Relaxed structures: WSi2

In WSi2, a fraction x of the Si atoms was replaced by Ge. Every composition used one cell of 6 atoms with 4 of these sites, and the atoms and the lattice relaxed.

W2Si3Ge (Amm2), relaxed in r2SCAN (VASP):
{"group": "Amm2", "cell": {"a": 4.211, "b": 3.243, "c": 12.39}, "sites": [["Ge", "2a", 0, 0, 0.5659], ["Si", "2a", 0, 0, 0.2367], ["Si", "2b", 0.5, 0, 0.4338], ["Si", "2b", 0.5, 0, 0.7658], ["W", "2a", 0, 0, 0.896], ["W", "2b", 0.5, 0, 0.1018]]}

W2Si3Ge (Amm2), relaxed in PBEsol (VASP):
{"group": "Amm2", "cell": {"a": 4.217, "b": 3.224, "c": 12.375}, "sites": [["Ge", "2a", 0, 0, 0.5667], ["Si", "2a", 0, 0, 0.2369], ["Si", "2b", 0.5, 0, 0.433], ["Si", "2b", 0.5, 0, 0.7654], ["W", "2a", 0, 0, 0.8968], ["W", "2b", 0.5, 0, 0.1012]]}

WSiGe (Amm2), relaxed in r2SCAN (VASP):
{"group": "Amm2", "cell": {"a": 4.276, "b": 3.254, "c": 12.524}, "sites": [["Ge", "2a", 0, 0, 0.5661], ["Ge", "2b", 0.5, 0, 0.7648], ["Si", "2a", 0, 0, 0.2362], ["Si", "2b", 0.5, 0, 0.4372], ["W", "2a", 0, 0, 0.8977], ["W", "2b", 0.5, 0, 0.098]]}

WSiGe (Amm2), relaxed in PBEsol (VASP):
{"group": "Amm2", "cell": {"a": 4.279, "b": 3.234, "c": 12.503}, "sites": [["Ge", "2a", 0, 0, 0.2355], ["Ge", "2b", 0.5, 0, 0.433], ["Si", "2a", 0, 0, 0.564], ["Si", "2b", 0.5, 0, 0.7634], ["W", "2a", 0, 0, 0.9027], ["W", "2b", 0.5, 0, 0.1014]]}

W2SiGe3 (Amm2), relaxed in r2SCAN (VASP):
{"group": "Amm2", "cell": {"a": 4.315, "b": 3.281, "c": 12.677}, "sites": [["Ge", "2a", 0, 0, 0.2371], ["Ge", "2a", 0, 0, 0.5638], ["Ge", "2b", 0.5, 0, 0.4329], ["Si", "2b", 0.5, 0, 0.764], ["W", "2a", 0, 0, 0.8982], ["W", "2b", 0.5, 0, 0.104]]}

W2SiGe3 (Amm2), relaxed in PBEsol (VASP):
{"group": "Amm2", "cell": {"a": 4.315, "b": 3.258, "c": 12.649}, "sites": [["Ge", "2a", 0, 0, 0.2374], ["Ge", "2a", 0, 0, 0.5648], ["Ge", "2b", 0.5, 0, 0.4323], ["Si", "2b", 0.5, 0, 0.7636], ["W", "2a", 0, 0, 0.8991], ["W", "2b", 0.5, 0, 0.103]]}

WGe2 (Cmcm), unstable to distortion according to a learned potential, relaxed in r2SCAN (VASP):
{"group": "Cmcm", "cell": {"a": 3.298, "b": 12.793, "c": 4.373}, "sites": [["Ge", "4c", 0, 0.2371, 0.25], ["Ge", "4c", 0, 0.4357, 0.75], ["W", "4c", 0, 0.0996, 0.75]]}

WGe2 (Cmcm), unstable to distortion according to a learned potential, relaxed in PBEsol (VASP):
{"group": "Cmcm", "cell": {"a": 3.276, "b": 12.76, "c": 4.368}, "sites": [["Ge", "4c", 0, 0.2376, 0.25], ["Ge", "4c", 0, 0.4347, 0.75], ["W", "4c", 0, 0.0986, 0.75]]}
